Crystal record: Mo4Se3 (R-3m)

The starting structure is that of Bi4Te3 (R-3m), with Bi replaced by Mo and Te replaced by Se.

VASP relaxed the cell in PBE+D3(BJ), with PBE PAW potentials (Se, Mo_sv), a 450 eV cutoff, Gaussian smearing of 0.1 eV. That geometry also served for r2SCAN+rVV10 (VASP).

Computing times, on virtual CPUs of a shared server
Method | k-points | One run
PBE+D3(BJ) (VASP) | 12×12×12 | 4 min on 2 CPUs
r2SCAN+rVV10 (VASP) | 12×12×12 | 7.4 min on 6 CPUs
One run is the wall time to compute the 7-atom cell from scratch, at fixed geometry with those k-points, plus any analysis of its bands, orbitals and charges, which differs between methods.

A machine-learned potential finds that this structure, once disturbed, distorts and gains at least 61 meV per atom. The density of states is a broadened average over interpolated bands, and can be 20% or more from the value at the Fermi level itself.

The crystal is trigonal (R-3m). Its primitive cell in POSCAR format:
Mo4Se3
1.0
1.562 2.7055 0
-1.562 2.7055 0
0 -1.8037 13.9022
Se Mo
3 4
Direct
0 0 0
0.577 0.577 0.7311
0.423 0.423 0.2689
0.286 0.286 0.8579
0.714 0.714 0.1421
0.1469 0.1469 0.4408
0.8531 0.8531 0.5592

Property | PBE+D3(BJ) | r2SCAN+rVV10
Formation energy (eV/atom) | 0.068 | n/a
Volume per atom (Å³) | 16.79 | n/a
Density of states at E_F (states/eV per atom) | 0.65 | 0.59

It has no band gap in PBE+D3(BJ), and the states at the Fermi level are mainly Mo d. The tight-binding model GFN1-xTB has no result, as it relaxes the crystal to another structure.

In PBE+D3(BJ) it is unstable against its elements.